LaHf2Ir2 (I4/mmm)

The starting structure is a calculated one from the Open Quantum Materials Database.

Our DFT code relaxed the cell in r2SCAN, with our DFT code's soft PAW datasets, plane waves to 500 eV, Gaussian smearing of 0.1 eV. A copy was also relaxed with PBEsol (our DFT code) and the machine-learned potential PET-OMAD-S.

Computing times, on virtual CPUs of a shared AMD EPYC server
Method | k-points | One run
r2SCAN (our DFT code) | 9×9×9 | 49 s on 1 CPU
r2SCAN (VASP) | 9×9×9 | not given
PBEsol (our DFT code) | 9×9×9 | 29 s on 1 CPU
mTASK (VASP) | 9×9×9 | not given
r2SCAN+SOC (our DFT code) | 9×9×9 | 53 s on 2 CPUs
HSE06 (our DFT code) | 9×9×9 | 44 s on 12 CPUs
PET-OMAD-S | n/a | under 1 s on 1 CPU
One run is the wall time to compute the 5-atom cell from scratch, at fixed geometry with those k-points, plus any analysis of its bands, orbitals and charges, which differs between methods.

The density of states is a broadened average over interpolated bands, and can be 20% or more from the value at the Fermi level itself.

{"space_group": "I4/mmm (No. 139)", "abc_angstrom": [4.507, 4.507, 11.036], "angles": [90, 90, 90], "sites": [["La", "2a", 0, 0, 0], ["Hf", "4d", 0, 0.5, 0.25], ["Ir", "4e", 0, 0, 0.3803]]}

At 0 K, PBEsol finds no imaginary vibration at the zone centre, though PET-OMAD-S finds a vibration that is very soft or unstable.

Property | r2SCAN | PBEsol | PET-OMAD-S
Formation energy (eV/atom) | −0.901 | −0.765 | −0.757
Volume per atom (Å³) | 22.42 | 21.88 | 21.97
Bulk modulus (GPa) | n/a | 142 | 133
Density of states at E_F (states/eV per atom) | 0.84 | 0.83 | n/a
Shear modulus (GPa) | n/a | 34 | 22
Debye temperature from elasticity (K) | n/a | 193 | 155
Highest phonon at Γ (cm⁻¹) | n/a | 174 | 174

It has no band gap in r2SCAN. It has none in HSE06 either.